Relaxed structures: Y6RhZn

In Y6RhZn, one Zn atom in 4 was replaced by Al, Ga or Ag. All runs used one cell of 32 atoms, in which the atoms and the lattice relaxed.

Y6RhZn (C2/m), relaxed in r2SCAN:
{"group": "C2/m", "cell": {"a": 6.979, "b": 6.975, "c": 9.713, "beta": 111.05}, "sites": [["Rh", "2a", 0, 0, 0], ["Y", "4i", 0.2469, 0.5, 0.4936], ["Y", "8j", 0.1558, 0.2499, 0.8119], ["Zn", "2b", 0, 0.5, 0]]}

Y6RhZn (C2/m), relaxed in PBEsol:
{"group": "C2/m", "cell": {"a": 6.973, "b": 6.975, "c": 9.204, "beta": 112.26}, "sites": [["Rh", "2a", 0, 0, 0], ["Y", "4i", 0.2478, 0.5, 0.4958], ["Y", "8j", 0.152, 0.25, 0.8041], ["Zn", "2b", 0, 0.5, 0]]}

Y6RhZn (C2/m), relaxed in HSE06:
{"group": "C2/m", "cell": {"a": 6.989, "b": 6.983, "c": 9.797, "beta": 110.88}, "sites": [["Rh", "2a", 0, 0, 0], ["Y", "4i", 0.2465, 0.5, 0.4928], ["Y", "8j", 0.1567, 0.2499, 0.8137], ["Zn", "2b", 0, 0.5, 0]]}

Y6RhZn (C2/m), relaxed in HISS:
{"group": "C2/m", "cell": {"a": 6.987, "b": 6.986, "c": 9.862, "beta": 110.73}, "sites": [["Rh", "2a", 0, 0, 0], ["Y", "4i", 0.2463, 0.5, 0.4922], ["Y", "8j", 0.1575, 0.2499, 0.8153], ["Zn", "2b", 0, 0.5, 0]]}

Al substituting for Zn in Y6RhZn (C2/m), 1 in 4, relaxed in r2SCAN:
{"group": "C2/m", "cell": {"a": 13.937, "b": 13.937, "c": 9.763, "beta": 110.9}, "sites": [["Al", "2a", 0, 0, 0], ["Rh", "4g", 0, 0.2458, 0], ["Rh", "4i", 0.2454, 0, 0.9993], ["Y", "4i", 0.1224, 0.5, 0.4915], ["Y", "4i", 0.1234, 0, 0.4913], ["Y", "8j", 0.0781, 0.3752, 0.8132], ["Y", "8j", 0.0786, 0.1265, 0.809], ["Y", "8j", 0.1261, 0.2507, 0.5044], ["Y", "8j", 0.1716, 0.3752, 0.1871], ["Y", "8j", 0.1742, 0.1263, 0.1905], ["Zn", "2b", 0, 0.5, 0], ["Zn", "4e", 0.25, 0.25, 0]]}

Al substituting for Zn in Y6RhZn (C2/m), 1 in 4, relaxed in PBEsol:
{"group": "C2/m", "cell": {"a": 13.943, "b": 13.949, "c": 9.227, "beta": 112.18}, "sites": [["Al", "2a", 0, 0, 0], ["Rh", "4g", 0, 0.246, 0], ["Rh", "4i", 0.2454, 0, 0.9987], ["Y", "4i", 0.1226, 0.5, 0.4939], ["Y", "4i", 0.1238, 0, 0.4916], ["Y", "8j", 0.0762, 0.3753, 0.8054], ["Y", "8j", 0.0766, 0.1265, 0.8004], ["Y", "8j", 0.1259, 0.251, 0.5037], ["Y", "8j", 0.1737, 0.3753, 0.1958], ["Y", "8j", 0.1761, 0.1265, 0.1982], ["Zn", "2b", 0, 0.5, 0], ["Zn", "4e", 0.25, 0.25, 0]]}

Al substituting for Zn in Y6RhZn (C2/m), 1 in 4, relaxed in HSE06:
{"group": "C2/m", "cell": {"a": 13.966, "b": 13.961, "c": 9.835, "beta": 110.8}, "sites": [["Al", "2a", 0, 0, 0], ["Rh", "4g", 0, 0.2461, 0], ["Rh", "4i", 0.2459, 0, 0.9997], ["Y", "4i", 0.1226, 0.5, 0.4913], ["Y", "4i", 0.1232, 0, 0.4921], ["Y", "8j", 0.0785, 0.3751, 0.8146], ["Y", "8j", 0.079, 0.1262, 0.8119], ["Y", "8j", 0.1264, 0.2505, 0.5056], ["Y", "8j", 0.1713, 0.3751, 0.1853], ["Y", "8j", 0.1733, 0.126, 0.1882], ["Zn", "2b", 0, 0.5, 0], ["Zn", "4e", 0.25, 0.25, 0]]}

Al substituting for Zn in Y6RhZn (C2/m), 1 in 4, relaxed in HISS:
{"group": "C2/m", "cell": {"a": 13.965, "b": 13.969, "c": 9.89, "beta": 110.68}, "sites": [["Al", "2b", 0, 0.5, 0], ["Rh", "4g", 0, 0.2539, 0], ["Rh", "4i", 0.2455, 0.5, 0.9997], ["Y", "4i", 0.1226, 0, 0.4911], ["Y", "4i", 0.1232, 0.5, 0.492], ["Y", "8j", 0.0789, 0.1248, 0.8159], ["Y", "8j", 0.0793, 0.3737, 0.8134], ["Y", "8j", 0.1266, 0.2495, 0.5066], ["Y", "8j", 0.1709, 0.1248, 0.1839], ["Y", "8j", 0.173, 0.374, 0.1869], ["Zn", "2a", 0, 0, 0], ["Zn", "4e", 0.25, 0.25, 0]]}

Ga substituting for Zn in Y6RhZn (C2/m), 1 in 4, relaxed in r2SCAN:
{"group": "C2/m", "cell": {"a": 13.934, "b": 13.929, "c": 9.758, "beta": 110.92}, "sites": [["Ga", "2a", 0, 0, 0], ["Rh", "4g", 0, 0.2491, 0], ["Rh", "4i", 0.2492, 0, 0.0003], ["Y", "4i", 0.1236, 0.5, 0.493], ["Y", "4i", 0.1237, 0, 0.4963], ["Y", "8j", 0.078, 0.1254, 0.8111], ["Y", "8j", 0.0781, 0.375, 0.8124], ["Y", "8j", 0.1264, 0.2497, 0.5057], ["Y", "8j", 0.1718, 0.375, 0.1872], ["Y", "8j", 0.1727, 0.1253, 0.1893], ["Zn", "2b", 0, 0.5, 0], ["Zn", "4e", 0.25, 0.25, 0]]}

Ga substituting for Zn in Y6RhZn (C2/m), 1 in 4, relaxed in PBEsol:
{"group": "C2/m", "cell": {"a": 13.928, "b": 13.932, "c": 9.239, "beta": 112.14}, "sites": [["Ga", "2a", 0, 0, 0], ["Rh", "4g", 0, 0.2492, 0], ["Rh", "4i", 0.2491, 0, 0.9996], ["Y", "4i", 0.1236, 0.5, 0.4946], ["Y", "4i", 0.1242, 0, 0.4957], ["Y", "8j", 0.076, 0.1255, 0.8028], ["Y", "8j", 0.0762, 0.3751, 0.8046], ["Y", "8j", 0.1262, 0.2502, 0.5047], ["Y", "8j", 0.1737, 0.3749, 0.1953], ["Y", "8j", 0.1746, 0.1253, 0.1968], ["Zn", "2b", 0, 0.5, 0], ["Zn", "4e", 0.25, 0.25, 0]]}

Ga substituting for Zn in Y6RhZn (C2/m), 1 in 4, relaxed in HSE06:
{"group": "C2/m", "cell": {"a": 13.964, "b": 13.956, "c": 9.825, "beta": 110.84}, "sites": [["Ga", "2a", 0, 0, 0], ["Rh", "4g", 0, 0.2489, 0], ["Rh", "4i", 0.2491, 0, 0.0006], ["Y", "4i", 0.1234, 0, 0.4963], ["Y", "4i", 0.1238, 0.5, 0.4925], ["Y", "8j", 0.0785, 0.1252, 0.8134], ["Y", "8j", 0.0785, 0.3749, 0.814], ["Y", "8j", 0.1265, 0.2493, 0.5063], ["Y", "8j", 0.1714, 0.375, 0.1854], ["Y", "8j", 0.1721, 0.1252, 0.1875], ["Zn", "2b", 0, 0.5, 0], ["Zn", "4e", 0.25, 0.25, 0]]}

Ga substituting for Zn in Y6RhZn (C2/m), 1 in 4, relaxed in HISS:
{"group": "C2/m", "cell": {"a": 13.963, "b": 13.961, "c": 9.881, "beta": 110.71}, "sites": [["Ga", "2b", 0, 0.5, 0], ["Rh", "4g", 0, 0.2511, 0], ["Rh", "4i", 0.2489, 0.5, 0.0004], ["Y", "4i", 0.1235, 0.5, 0.496], ["Y", "4i", 0.1237, 0, 0.4924], ["Y", "8j", 0.0788, 0.3748, 0.8148], ["Y", "8j", 0.0789, 0.125, 0.8154], ["Y", "8j", 0.1267, 0.2506, 0.5068], ["Y", "8j", 0.1711, 0.125, 0.184], ["Y", "8j", 0.1718, 0.3748, 0.1859], ["Zn", "2a", 0, 0, 0], ["Zn", "4e", 0.25, 0.25, 0]]}

Ag substituting for Zn in Y6RhZn (C2/m), 1 in 4, relaxed in r2SCAN:
{"group": "C2/m", "cell": {"a": 14.023, "b": 14.016, "c": 9.661, "beta": 111.27}, "sites": [["Ag", "2a", 0, 0, 0], ["Rh", "4g", 0, 0.2507, 0], ["Rh", "4i", 0.2491, 0.5, 0.9993], ["Y", "4i", 0.1229, 0, 0.4939], ["Y", "4i", 0.1243, 0.5, 0.4943], ["Y", "8j", 0.0776, 0.3751, 0.8115], ["Y", "8j", 0.0789, 0.1261, 0.8103], ["Y", "8j", 0.126, 0.2494, 0.5041], ["Y", "8j", 0.1721, 0.3753, 0.1885], ["Y", "8j", 0.1735, 0.1262, 0.1894], ["Zn", "2b", 0, 0.5, 0], ["Zn", "4e", 0.25, 0.25, 0]]}

Ag substituting for Zn in Y6RhZn (C2/m), 1 in 4, relaxed in PBEsol:
{"group": "C2/m", "cell": {"a": 13.993, "b": 14.0, "c": 9.182, "beta": 112.41}, "sites": [["Ag", "2a", 0, 0, 0], ["Rh", "4g", 0, 0.2509, 0], ["Rh", "4i", 0.2489, 0.5, 0.9991], ["Y", "4i", 0.1239, 0, 0.4978], ["Y", "4i", 0.125, 0.5, 0.4976], ["Y", "8j", 0.0757, 0.3752, 0.8038], ["Y", "8j", 0.0771, 0.126, 0.8033], ["Y", "8j", 0.1255, 0.2495, 0.5023], ["Y", "8j", 0.1738, 0.3754, 0.196], ["Y", "8j", 0.1752, 0.1262, 0.1969], ["Zn", "2b", 0, 0.5, 0], ["Zn", "4e", 0.25, 0.25, 0]]}

Ag substituting for Zn in Y6RhZn (C2/m), 1 in 4, relaxed in HSE06:
{"group": "C2/m", "cell": {"a": 14.017, "b": 14.009, "c": 9.771, "beta": 111.0}, "sites": [["Ag", "2a", 0, 0, 0], ["Rh", "4g", 0, 0.251, 0], ["Rh", "4i", 0.2487, 0.5, 0.9992], ["Y", "4i", 0.1224, 0, 0.493], ["Y", "4i", 0.1242, 0.5, 0.4927], ["Y", "8j", 0.0781, 0.3749, 0.8133], ["Y", "8j", 0.0792, 0.1259, 0.8123], ["Y", "8j", 0.1263, 0.2493, 0.5054], ["Y", "8j", 0.1717, 0.3752, 0.1866], ["Y", "8j", 0.173, 0.126, 0.1876], ["Zn", "2b", 0, 0.5, 0], ["Zn", "4e", 0.25, 0.25, 0]]}

Ag substituting for Zn in Y6RhZn (C2/m), 1 in 4, relaxed in HISS:
{"group": "C2/m", "cell": {"a": 14.006, "b": 14.001, "c": 9.855, "beta": 110.79}, "sites": [["Ag", "2a", 0, 0, 0], ["Rh", "4g", 0, 0.2508, 0], ["Rh", "4i", 0.2491, 0.5, 0.9996], ["Y", "4i", 0.1227, 0, 0.4933], ["Y", "4i", 0.124, 0.5, 0.4926], ["Y", "8j", 0.0787, 0.375, 0.815], ["Y", "8j", 0.0796, 0.1261, 0.8138], ["Y", "8j", 0.1264, 0.2494, 0.506], ["Y", "8j", 0.1712, 0.3752, 0.1849], ["Y", "8j", 0.1727, 0.1261, 0.186], ["Zn", "2b", 0, 0.5, 0], ["Zn", "4e", 0.25, 0.25, 0]]}
